Hexagonal NbMo2CrN4 from first principles

This crystal was built from TaMo2CrN4 (P-6m2; itself made from MoN by substitution) by replacing Ta by Nb.

How was it computed?
PBEsol: plane-wave DFT (VASP), gave the structure
MACE-MPA-0: machine-learned potential, relaxed for itself

Computing times, on virtual CPUs of a shared server
Method | k-points | One run
PBEsol (VASP) | 14×14×3 | 1.8 min on 1 CPU
r2SCAN (VASP) | 14×14×3 | 5.9 min on 1 CPU
MACE-MPA-0 | n/a | under 1 s on 1 CPU
One run is the wall time to compute the 8-atom cell from scratch, at fixed geometry with those k-points, plus any analysis of its bands, orbitals and charges, which differs between methods.

The density of states is a broadened average over interpolated bands, and can be 20% or more from the value at the Fermi level itself. The properties listed below are for a state with no moment on Cr.

What does the calculation predict?
Property | PBEsol | MACE-MPA-0
Formation energy (eV/atom) | −0.788 | −0.550
Volume per atom (Å³) | 9.54 | 9.89
Bulk modulus (GPa) | n/a | 388
Density of states at E_F (states/eV per atom) | 0.46 | n/a

It has no band gap in PBEsol, and the states at the Fermi level are mainly Cr d and Mo d.

What is known of its stability?
At 0 K, MACE-MPA-0 finds no imaginary vibration in a supercell of 32 atoms.

Where are the atoms?
The crystal is hexagonal (P-6m2). Its primitive cell in extended XYZ format, in Å:
8
Lattice="2.8189 0 0 -1.4094 2.4412 0 0 0 11.0918" pbc="T T T"
N 0 1.627 1.233
N 1.409 0.814 4.108
N 1.409 0.814 6.984
N 0 1.627 9.859
Cr 0 0 0
Mo 0 0 2.676
Mo 0 0 8.416
Nb 0 0 5.546